Relaxed structures: Ag2HgSnS4

A uniaxial stress strained Ag2HgSnS4 along [001]. Positive strain is tensile. The atoms and the rest of the lattice relaxed, so that the only stress is the imposed one.

Ag2HgSnS4 (I-42m), relaxed in vdW-DF2 (VASP):
{"group": "I-42m", "cell": {"a": 6.015, "c": 12.319}, "sites": [["Ag", "4d", 0, 0.5, 0.25], ["Hg", "2a", 0, 0, 0], ["S", "8i", 0.2353, 0.2353, 0.6227], ["Sn", "2b", 0, 0, 0.5]]}

Ag2HgSnS4 (I-42m), relaxed in r2SCAN+SOC (our DFT code):
{"group": "I-42m", "cell": {"a": 5.739, "c": 11.967}, "sites": [["Ag", "4d", 0, 0.5, 0.25], ["Hg", "2a", 0, 0, 0], ["S", "8i", 0.2387, 0.2387, 0.622], ["Sn", "2b", 0, 0, 0.5]]}

Ag2HgSnS4 (I-42m), relaxed in HISS (our DFT code):
{"group": "I-42m", "cell": {"a": 5.714, "c": 12.034}, "sites": [["Ag", "4d", 0, 0.5, 0.25], ["Hg", "2a", 0, 0, 0], ["S", "8i", 0.2375, 0.2375, 0.6188], ["Sn", "2b", 0, 0, 0.5]]}

Ag2HgSnS4 (I-42m), relaxed in optB88-vdW (CP2K):
{"group": "I-42m", "cell": {"a": 5.85, "c": 12.074}, "sites": [["Ag", "4d", 0, 0.5, 0.25], ["Hg", "2a", 0, 0, 0], ["S", "8i", 0.2378, 0.2378, 0.6235], ["Sn", "2b", 0, 0, 0.5]]}

Ag2HgSnS4 (I-42m), -1% uniaxial strain along [001], relaxed in r2SCAN (our DFT code):
{"group": "I-42m", "cell": {"a": 5.78, "c": 11.822}, "sites": [["Ag", "4d", 0, 0.5, 0.25], ["Hg", "2a", 0, 0, 0], ["S", "8i", 0.2378, 0.2378, 0.6225], ["Sn", "2b", 0, 0, 0.5]]}

Ag2HgSnS4 (I-42m), -1% uniaxial strain along [001], relaxed in PBEsol (our DFT code):
{"group": "I-42m", "cell": {"a": 5.749, "c": 11.564}, "sites": [["Ag", "4d", 0, 0.5, 0.25], ["Hg", "2a", 0, 0, 0], ["S", "8i", 0.2403, 0.2403, 0.6257], ["Sn", "2b", 0, 0, 0.5]]}

Ag2HgSnS4 (I-42m), -1% uniaxial strain along [001], relaxed in vdW-DF2 (VASP):
{"group": "I-42m", "cell": {"a": 6.042, "c": 12.194}, "sites": [["Ag", "4d", 0, 0.5, 0.25], ["Hg", "2a", 0, 0, 0], ["S", "8i", 0.2352, 0.2352, 0.623], ["Sn", "2b", 0, 0, 0.5]]}

Ag2HgSnS4 (I-42m), -1% uniaxial strain along [001], relaxed in r2SCAN+SOC (our DFT code):
{"group": "I-42m", "cell": {"a": 5.764, "c": 11.847}, "sites": [["Ag", "4d", 0, 0.5, 0.25], ["Hg", "2a", 0, 0, 0], ["S", "8i", 0.2387, 0.2387, 0.6222], ["Sn", "2b", 0, 0, 0.5]]}

Ag2HgSnS4 (I-42m), -1% uniaxial strain along [001], relaxed in HSE06 (our DFT code):
{"group": "I-42m", "cell": {"a": 5.78, "c": 11.91}, "sites": [["Ag", "4d", 0, 0.5, 0.25], ["Hg", "2a", 0, 0, 0], ["S", "8i", 0.2377, 0.2377, 0.6205], ["Sn", "2b", 0, 0, 0.5]]}

Ag2HgSnS4 (I-42m), -1% uniaxial strain along [001], relaxed in HISS (our DFT code):
{"group": "I-42m", "cell": {"a": 5.737, "c": 11.913}, "sites": [["Ag", "4d", 0, 0.5, 0.25], ["Hg", "2a", 0, 0, 0], ["S", "8i", 0.2374, 0.2374, 0.6191], ["Sn", "2b", 0, 0, 0.5]]}

Ag2HgSnS4 (I-42m), -0.5% uniaxial strain along [001], relaxed in r2SCAN (our DFT code):
{"group": "I-42m", "cell": {"a": 5.768, "c": 11.882}, "sites": [["Ag", "4d", 0, 0.5, 0.25], ["Hg", "2a", 0, 0, 0], ["S", "8i", 0.2379, 0.2379, 0.6224], ["Sn", "2b", 0, 0, 0.5]]}

Ag2HgSnS4 (I-42m), -0.5% uniaxial strain along [001], relaxed in PBEsol (our DFT code):
{"group": "I-42m", "cell": {"a": 5.736, "c": 11.623}, "sites": [["Ag", "4d", 0, 0.5, 0.25], ["Hg", "2a", 0, 0, 0], ["S", "8i", 0.2404, 0.2404, 0.6255], ["Sn", "2b", 0, 0, 0.5]]}

Ag2HgSnS4 (I-42m), -0.5% uniaxial strain along [001], relaxed in vdW-DF2 (VASP):
{"group": "I-42m", "cell": {"a": 6.029, "c": 12.255}, "sites": [["Ag", "4d", 0, 0.5, 0.25], ["Hg", "2a", 0, 0, 0], ["S", "8i", 0.2352, 0.2352, 0.6229], ["Sn", "2b", 0, 0, 0.5]]}

Ag2HgSnS4 (I-42m), -0.5% uniaxial strain along [001], relaxed in r2SCAN+SOC (our DFT code):
{"group": "I-42m", "cell": {"a": 5.751, "c": 11.907}, "sites": [["Ag", "4d", 0, 0.5, 0.25], ["Hg", "2a", 0, 0, 0], ["S", "8i", 0.2387, 0.2387, 0.6221], ["Sn", "2b", 0, 0, 0.5]]}

Ag2HgSnS4 (I-42m), -0.5% uniaxial strain along [001], relaxed in HSE06 (our DFT code):
{"group": "I-42m", "cell": {"a": 5.768, "c": 11.97}, "sites": [["Ag", "4d", 0, 0.5, 0.25], ["Hg", "2a", 0, 0, 0], ["S", "8i", 0.2377, 0.2377, 0.6204], ["Sn", "2b", 0, 0, 0.5]]}

Ag2HgSnS4 (I-42m), -0.5% uniaxial strain along [001], relaxed in HISS (our DFT code):
{"group": "I-42m", "cell": {"a": 5.726, "c": 11.974}, "sites": [["Ag", "4d", 0, 0.5, 0.25], ["Hg", "2a", 0, 0, 0], ["S", "8i", 0.2374, 0.2374, 0.619], ["Sn", "2b", 0, 0, 0.5]]}

Ag2HgSnS4 (I-42m), +0.5% uniaxial strain along [001], relaxed in r2SCAN (our DFT code):
{"group": "I-42m", "cell": {"a": 5.743, "c": 12.002}, "sites": [["Ag", "4d", 0, 0.5, 0.25], ["Hg", "2a", 0, 0, 0], ["S", "8i", 0.238, 0.238, 0.6221], ["Sn", "2b", 0, 0, 0.5]]}

Ag2HgSnS4 (I-42m), +0.5% uniaxial strain along [001], relaxed in PBEsol (our DFT code):
{"group": "I-42m", "cell": {"a": 5.711, "c": 11.74}, "sites": [["Ag", "4d", 0, 0.5, 0.25], ["Hg", "2a", 0, 0, 0], ["S", "8i", 0.2404, 0.2404, 0.6253], ["Sn", "2b", 0, 0, 0.5]]}

Ag2HgSnS4 (I-42m), +0.5% uniaxial strain along [001], relaxed in vdW-DF2 (VASP):
{"group": "I-42m", "cell": {"a": 6.004, "c": 12.378}, "sites": [["Ag", "4d", 0, 0.5, 0.25], ["Hg", "2a", 0, 0, 0], ["S", "8i", 0.2353, 0.2353, 0.6226], ["Sn", "2b", 0, 0, 0.5]]}

Ag2HgSnS4 (I-42m), +0.5% uniaxial strain along [001], relaxed in r2SCAN+SOC (our DFT code):
{"group": "I-42m", "cell": {"a": 5.727, "c": 12.027}, "sites": [["Ag", "4d", 0, 0.5, 0.25], ["Hg", "2a", 0, 0, 0], ["S", "8i", 0.2388, 0.2388, 0.6218], ["Sn", "2b", 0, 0, 0.5]]}

Ag2HgSnS4 (I-42m), +0.5% uniaxial strain along [001], relaxed in HSE06 (our DFT code):
{"group": "I-42m", "cell": {"a": 5.744, "c": 12.09}, "sites": [["Ag", "4d", 0, 0.5, 0.25], ["Hg", "2a", 0, 0, 0], ["S", "8i", 0.2377, 0.2377, 0.6201], ["Sn", "2b", 0, 0, 0.5]]}

Ag2HgSnS4 (I-42m), +0.5% uniaxial strain along [001], relaxed in HISS (our DFT code):
{"group": "I-42m", "cell": {"a": 5.703, "c": 12.094}, "sites": [["Ag", "4d", 0, 0.5, 0.25], ["Hg", "2a", 0, 0, 0], ["S", "8i", 0.2375, 0.2375, 0.6187], ["Sn", "2b", 0, 0, 0.5]]}

Ag2HgSnS4 (I-42m), +1% uniaxial strain along [001], relaxed in r2SCAN (our DFT code):
{"group": "I-42m", "cell": {"a": 5.731, "c": 12.061}, "sites": [["Ag", "4d", 0, 0.5, 0.25], ["Hg", "2a", 0, 0, 0], ["S", "8i", 0.238, 0.238, 0.622], ["Sn", "2b", 0, 0, 0.5]]}

Ag2HgSnS4 (I-42m), +1% uniaxial strain along [001], relaxed in PBEsol (our DFT code):
{"group": "I-42m", "cell": {"a": 5.699, "c": 11.798}, "sites": [["Ag", "4d", 0, 0.5, 0.25], ["Hg", "2a", 0, 0, 0], ["S", "8i", 0.2404, 0.2404, 0.6251], ["Sn", "2b", 0, 0, 0.5]]}

Ag2HgSnS4 (I-42m), +1% uniaxial strain along [001], relaxed in vdW-DF2 (VASP):
{"group": "I-42m", "cell": {"a": 5.991, "c": 12.44}, "sites": [["Ag", "4d", 0, 0.5, 0.25], ["Hg", "2a", 0, 0, 0], ["S", "8i", 0.2354, 0.2354, 0.6224], ["Sn", "2b", 0, 0, 0.5]]}

Ag2HgSnS4 (I-42m), +1% uniaxial strain along [001], relaxed in r2SCAN+SOC (our DFT code):
{"group": "I-42m", "cell": {"a": 5.714, "c": 12.087}, "sites": [["Ag", "4d", 0, 0.5, 0.25], ["Hg", "2a", 0, 0, 0], ["S", "8i", 0.2388, 0.2388, 0.6217], ["Sn", "2b", 0, 0, 0.5]]}

Ag2HgSnS4 (I-42m), +1% uniaxial strain along [001], relaxed in HSE06 (our DFT code):
{"group": "I-42m", "cell": {"a": 5.733, "c": 12.15}, "sites": [["Ag", "4d", 0, 0.5, 0.25], ["Hg", "2a", 0, 0, 0], ["S", "8i", 0.2378, 0.2378, 0.6199], ["Sn", "2b", 0, 0, 0.5]]}

Ag2HgSnS4 (I-42m), +1% uniaxial strain along [001], relaxed in HISS (our DFT code):
{"group": "I-42m", "cell": {"a": 5.691, "c": 12.154}, "sites": [["Ag", "4d", 0, 0.5, 0.25], ["Hg", "2a", 0, 0, 0], ["S", "8i", 0.2375, 0.2375, 0.6185], ["Sn", "2b", 0, 0, 0.5]]}

Ag2HgSnS4 (I-42m), +1% uniaxial strain along [001], relaxed in optB88-vdW (CP2K):
{"group": "I-42m", "cell": {"a": 5.825, "c": 12.195}, "sites": [["Ag", "4d", 0, 0.5, 0.25], ["Hg", "2a", 0, 0, 0], ["S", "8i", 0.2379, 0.2379, 0.6232], ["Sn", "2b", 0, 0, 0.5]]}

Ag2HgSnS4 (I-42m), +1% uniaxial strain along [001], other dimensions held, relaxed in r2SCAN (our DFT code):
{"group": "I-42m", "cell": {"a": 5.756, "c": 12.061}, "sites": [["Ag", "4d", 0, 0.5, 0.25], ["Hg", "2a", 0, 0, 0], ["S", "8i", 0.2378, 0.2378, 0.6218], ["Sn", "2b", 0, 0, 0.5]]}

Ag2HgSnS4 (I-42m), +1% uniaxial strain along [001], other dimensions held, relaxed in PBEsol (our DFT code):
{"group": "I-42m", "cell": {"a": 5.724, "c": 11.798}, "sites": [["Ag", "4d", 0, 0.5, 0.25], ["Hg", "2a", 0, 0, 0], ["S", "8i", 0.2402, 0.2402, 0.6251], ["Sn", "2b", 0, 0, 0.5]]}

Ag2HgSnS4 (I-42m), +1% uniaxial strain along [001], other dimensions held, relaxed in vdW-DF2 (VASP):
{"group": "I-42m", "cell": {"a": 6.017, "c": 12.44}, "sites": [["Ag", "4d", 0, 0.5, 0.25], ["Hg", "2a", 0, 0, 0], ["S", "8i", 0.2352, 0.2352, 0.6223], ["Sn", "2b", 0, 0, 0.5]]}

Ag2HgSnS4 (I-42m), +1% uniaxial strain along [001], other dimensions held, relaxed in r2SCAN+SOC (our DFT code):
{"group": "I-42m", "cell": {"a": 5.739, "c": 12.087}, "sites": [["Ag", "4d", 0, 0.5, 0.25], ["Hg", "2a", 0, 0, 0], ["S", "8i", 0.2386, 0.2386, 0.6215], ["Sn", "2b", 0, 0, 0.5]]}

Ag2HgSnS4 (I-42m), +1% uniaxial strain along [001], other dimensions held, relaxed in HSE06 (our DFT code):
{"group": "I-42m", "cell": {"a": 5.756, "c": 12.15}, "sites": [["Ag", "4d", 0, 0.5, 0.25], ["Hg", "2a", 0, 0, 0], ["S", "8i", 0.2376, 0.2376, 0.6197], ["Sn", "2b", 0, 0, 0.5]]}

Ag2HgSnS4 (I-42m), +1% uniaxial strain along [001], other dimensions held, relaxed in HISS (our DFT code):
{"group": "I-42m", "cell": {"a": 5.714, "c": 12.154}, "sites": [["Ag", "4d", 0, 0.5, 0.25], ["Hg", "2a", 0, 0, 0], ["S", "8i", 0.2373, 0.2373, 0.6184], ["Sn", "2b", 0, 0, 0.5]]}
